Relaxed structures: KWO3

In KWO3, a fraction x of the K atoms was replaced by Rb. Every composition used one cell of 10 atoms with 2 of these sites, and the atoms and the lattice relaxed.

KWO3 (Pm-3m), relaxed in LDA (VASP):
{"group": "Pm-3m", "cell": {"a": 3.898}, "sites": [["K", "1b", 0.5, 0.5, 0.5], ["O", "3d", 0, 0, 0.5], ["W", "1a", 0, 0, 0]]}

KWO3 (Pm-3m), relaxed in r2SCAN+rVV10 (VASP):
{"group": "Pm-3m", "cell": {"a": 3.92}, "sites": [["K", "1b", 0.5, 0.5, 0.5], ["O", "3d", 0, 0, 0.5], ["W", "1a", 0, 0, 0]]}

RbKW2O6 (Fm-3m), unstable to distortion according to a learned potential, relaxed in PBEsol (our DFT code):
{"group": "Fm-3m", "cell": {"a": 7.872}, "sites": [["K", "4a", 0, 0, 0], ["O", "24d", 0, 0.25, 0.25], ["Rb", "4b", 0, 0, 0.5], ["W", "8c", 0.25, 0.25, 0.25]]}

RbKW2O6 (Fm-3m), unstable to distortion according to a learned potential, relaxed in LDA (VASP):
{"group": "Fm-3m", "cell": {"a": 7.836}, "sites": [["K", "4a", 0, 0, 0], ["O", "24d", 0, 0.25, 0.25], ["Rb", "4b", 0, 0, 0.5], ["W", "8c", 0.25, 0.25, 0.25]]}

RbKW2O6 (Fm-3m), unstable to distortion according to a learned potential, relaxed in r2SCAN+rVV10 (VASP):
{"group": "Fm-3m", "cell": {"a": 7.885}, "sites": [["K", "4a", 0, 0, 0], ["O", "24d", 0, 0.25, 0.25], ["Rb", "4b", 0, 0, 0.5], ["W", "8c", 0.25, 0.25, 0.25]]}

RbWO3 (Pm-3m), relaxed in LDA (VASP):
{"group": "Pm-3m", "cell": {"a": 3.937}, "sites": [["O", "3d", 0, 0, 0.5], ["Rb", "1b", 0.5, 0.5, 0.5], ["W", "1a", 0, 0, 0]]}

RbWO3 (Pm-3m), relaxed in r2SCAN+rVV10 (VASP):
{"group": "Pm-3m", "cell": {"a": 3.964}, "sites": [["O", "3d", 0, 0, 0.5], ["Rb", "1b", 0.5, 0.5, 0.5], ["W", "1a", 0, 0, 0]]}
